Monoclinic Mg2NiBr6 from first principles

The starting structure is a calculated one from the Alexandria database (agm005811743).

Method
VASP relaxed the cell in HSE06+D3, with PBE PAW potentials (Mg, Ni, Br), a 450 eV cutoff, Gaussian smearing of 0.02 eV, 25% exact exchange screened at 0.2 1/Å, Pulay mixing, and energies, forces and stresses corrected to twice the k-points along each axis by r2SCAN's change. A copy was also relaxed with r2SCAN+D3(BJ) (our DFT code).

Computing times, on virtual CPUs of a shared Intel Xeon server
Method | k-points | One run
HSE06+D3 (VASP) | 3×3×3 | not given
r2SCAN+D3(BJ) (our DFT code) | 7×7×7 | 2.5 min on 4 CPUs
r2SCAN+rVV10 (our DFT code) | 7×7×7 | 2.2 min on 2 CPUs
HSE03 (our DFT code) | 4×4×4 | 1.9 min on 4 CPUs
PBEsol+DMFT (w2dynamics) | 10×10×4 | not given
One run is the wall time to compute the 9-atom cell from scratch, at fixed geometry with those k-points, plus any analysis of its bands, orbitals and charges, which differs between methods. Semilocal runs correct the energies, forces and stresses of HSE06+D3 (VASP) and HSE03 (our DFT code) for a coarse k-mesh, and a single run's time leaves them out. DMFT's k-points and times are for primitive cells, which can have fewer atoms, and one run covers its bands and all the iterations of its loop.

The formation energy's elemental references include the Br2 molecule. HSE06+D3 (VASP): In tests on layered crystals, this functional mostly had a layer's own lattice within 1%, but put the layers 2 to 3% too far apart. The HSE06+D3 k-mesh is coarse, which can put its gap about 0.1 eV off. Bulk Mg2NiBr6 was computed with parallel spins. At its relaxed geometry under rVV10, the lower of two antiparallel starts ends within 15 meV per magnetic atom, so the true order is left open.

Structure
data_Mg2NiBr6
_symmetry_space_group_name_H-M 'C2/m'
_symmetry_Int_Tables_number 12
_cell_length_a 14.427
_cell_length_b 3.774
_cell_length_c 9.164
_cell_angle_alpha 90
_cell_angle_beta 107.46
_cell_angle_gamma 90
loop_
_atom_site_label
_atom_site_fract_x
_atom_site_fract_y
_atom_site_fract_z
Mg1 0.6659 0 0.3308
Ni1 0 0 0
Br1 0.0317 0 0.2911
Br2 0.3005 0 0.3664
Br3 0.6263 0 0.029

Properties
Property | Method and value
Band gap (eV) | HSE06+D3 gives 3.54, r2SCAN+D3(BJ) gives 2.00
Formation energy (eV/atom) | r2SCAN+D3(BJ) gives −1.553
Spin moment per atom (μB) | HSE06+D3 gives 0.22, r2SCAN+D3(BJ) gives 0.22
Volume per atom (Å³) | HSE06+D3 gives 26.45, r2SCAN+D3(BJ) gives 25.52

All-electron LDA (VWN) in the program FLEUR disagrees on the band gap, giving 0.62 eV. Local-orbital LDA in the program CP2K disagrees on the band gap, giving 0.78 eV. Dynamical mean-field theory (PBEsol+DMFT in w2dynamics; U = 8.9 eV and J = 0.93 eV on Ni d; a static U of 3 eV on Br p) describes the paramagnet at 600 K. Such results depend on U and J, and a gap is typically 0.6 eV off. The paramagnet is an insulator, whose states are 40% Ni d just below the gap and 92% just above. It has a gap of about 4.0 eV and unscreened d moments of up to 1.9 μB.

Stability
At 0 K, rVV10 in our DFT code finds no imaginary vibration at the zone centre.